Relaxed structures: TiMoMn4

Biaxial strain was applied to TiMoMn4 in the (001) plane. Positive strain is tensile. The atoms and the rest of the lattice relaxed, so that the only stress is the imposed one.

TiMoMn4 (F-43m), relaxed in PBEsol (GPAW):
{"group": "F-43m", "cell": {"a": 6.628}, "sites": [["Mn", "16e", 0.1262, 0.1262, 0.6262], ["Mo", "4c", 0.25, 0.25, 0.25], ["Ti", "4a", 0, 0, 0]]}

TiMoMn4 (F-43m), -1.6% biaxial strain in the (001) plane, relaxed in r2SCAN (VASP):
{"group": "I-4m2", "cell": {"a": 4.627, "c": 6.81}, "sites": [["Mn", "8i", 0, 0.2536, 0.3747], ["Mo", "2d", 0, 0.5, 0.75], ["Ti", "2a", 0, 0, 0]]}

TiMoMn4 (F-43m), -1.6% biaxial strain in the (001) plane, relaxed in PBEsol (GPAW):
{"group": "I-4m2", "cell": {"a": 4.612, "c": 6.771}, "sites": [["Mn", "8i", 0, 0.2534, 0.3748], ["Mo", "2d", 0, 0.5, 0.75], ["Ti", "2a", 0, 0, 0]]}

TiMoMn4 (F-43m), -0.8% biaxial strain in the (001) plane, relaxed in r2SCAN (VASP):
{"group": "I-4m2", "cell": {"a": 4.665, "c": 6.729}, "sites": [["Mn", "8i", 0, 0.253, 0.3742], ["Mo", "2d", 0, 0.5, 0.75], ["Ti", "2a", 0, 0, 0]]}

TiMoMn4 (F-43m), -0.8% biaxial strain in the (001) plane, relaxed in PBEsol (GPAW):
{"group": "I-4m2", "cell": {"a": 4.649, "c": 6.699}, "sites": [["Mn", "8i", 0, 0.2529, 0.3743], ["Mo", "2d", 0, 0.5, 0.75], ["Ti", "2a", 0, 0, 0]]}

TiMoMn4 (F-43m), +0.8% biaxial strain in the (001) plane, relaxed in r2SCAN (VASP):
{"group": "I-4m2", "cell": {"a": 4.74, "c": 6.575}, "sites": [["Mn", "8i", 0, 0.2521, 0.3732], ["Mo", "2d", 0, 0.5, 0.75], ["Ti", "2a", 0, 0, 0]]}

TiMoMn4 (F-43m), +0.8% biaxial strain in the (001) plane, relaxed in PBEsol (GPAW):
{"group": "I-4m2", "cell": {"a": 4.724, "c": 6.559}, "sites": [["Mn", "8i", 0, 0.2519, 0.3733], ["Mo", "2d", 0, 0.5, 0.75], ["Ti", "2a", 0, 0, 0]]}

TiMoMn4 (F-43m), +1.6% biaxial strain in the (001) plane, relaxed in r2SCAN (VASP):
{"group": "I-4m2", "cell": {"a": 4.778, "c": 6.503}, "sites": [["Mn", "8i", 0, 0.2517, 0.3726], ["Mo", "2d", 0, 0.5, 0.75], ["Ti", "2a", 0, 0, 0]]}

TiMoMn4 (F-43m), +1.6% biaxial strain in the (001) plane, relaxed in PBEsol (GPAW):
{"group": "I-4m2", "cell": {"a": 4.762, "c": 6.493}, "sites": [["Mn", "8i", 0, 0.2515, 0.3727], ["Mo", "2d", 0, 0.5, 0.75], ["Ti", "2a", 0, 0, 0]]}

TiMoMn4 (F-43m), +1.6% biaxial strain in the (001) plane, other dimensions held, relaxed in r2SCAN (VASP):
{"group": "I-4m2", "cell": {"a": 4.778, "c": 6.65}, "sites": [["Mn", "8i", 0, 0.2523, 0.3733], ["Mo", "2d", 0, 0.5, 0.75], ["Ti", "2a", 0, 0, 0]]}

TiMoMn4 (F-43m), +1.6% biaxial strain in the (001) plane, other dimensions held, relaxed in PBEsol (GPAW):
{"group": "I-4m2", "cell": {"a": 4.762, "c": 6.628}, "sites": [["Mn", "8i", 0, 0.2521, 0.3733], ["Mo", "2d", 0, 0.5, 0.75], ["Ti", "2a", 0, 0, 0]]}
